Orthorhombic Y2Sc3In3N8 from first principles

The starting structure is that of YSc3N4 (I4/mmm), with 1/2 of the Sc replaced by In in one ordered arrangement.

Structure relaxed by PBE in a DFT program. Also run on that structure: the hybrid HSE06. Relaxed separately: the machine-learned potential PET-OMAD-S and r2SCAN.

Computing times, on virtual CPUs of a shared Intel Xeon (Granite Rapids) server
Method | k-points | One run
PBE | 5×5×4 | 1.7 min on 1 CPU
r2SCAN | 5×5×4 | 2.4 min on 2 CPUs
HSE06 | 3×3×2 | 7 min on 1 CPU
PET-OMAD-S | n/a | under 1 s on 1 CPU
One run is the wall time to compute the 16-atom cell from scratch, at fixed geometry with those k-points, plus any analysis of its bands, orbitals and charges, which differs between methods.

The HSE06 k-mesh misses a band edge, which was reached by a step of 0.20 eV along the PBE bands.

Property | Method and value
Band gap (eV) | PBE gives 1.27, HSE06 gives 2.34, r2SCAN gives 1.79
Formation energy (eV/atom) | PBE gives −0.962, PET-OMAD-S gives −1.150, r2SCAN gives −1.238
Volume per atom (Å³) | PBE gives 12.94, PET-OMAD-S gives 12.51, r2SCAN gives 12.72
Bulk modulus (GPa) | PBE gives 168, PET-OMAD-S gives 177
Harmonic-mean electron mass (m_e) | PBE gives 0.248
Harmonic-mean hole mass (m_e) | PBE gives 0.49
Shear modulus (GPa) | PBE gives 104, PET-OMAD-S gives 106

In PBE the gap is direct; the valence edge is mainly N p.

At 0 K, PBE finds no imaginary vibration at the zone centre.

The crystal is orthorhombic, Cmm2 (No. 35), with a = 6.690 Å, b = 9.285 Å, c = 6.667 Å. Its sites are N 4d (0.259, 0, 0.238), 4e (0, 0.256, 0.019), 4d (0.256, 0, 0.755), 4e (0, 0.245, 0.492); Sc 4c (1/4, 1/4, 0.245), 2b (0, 1/2, 0.009); Y 2a (0, 0, 0.995), 2b (0, 1/2, 0.503); In 4c (1/4, 1/4, 0.752), 2a (0, 0, 0.490). Y has 6 N at 2.34 to 2.39 Å; Sc has 6 N at 2.22 to 2.35 Å; In has 6 N at 2.27 to 2.46 Å.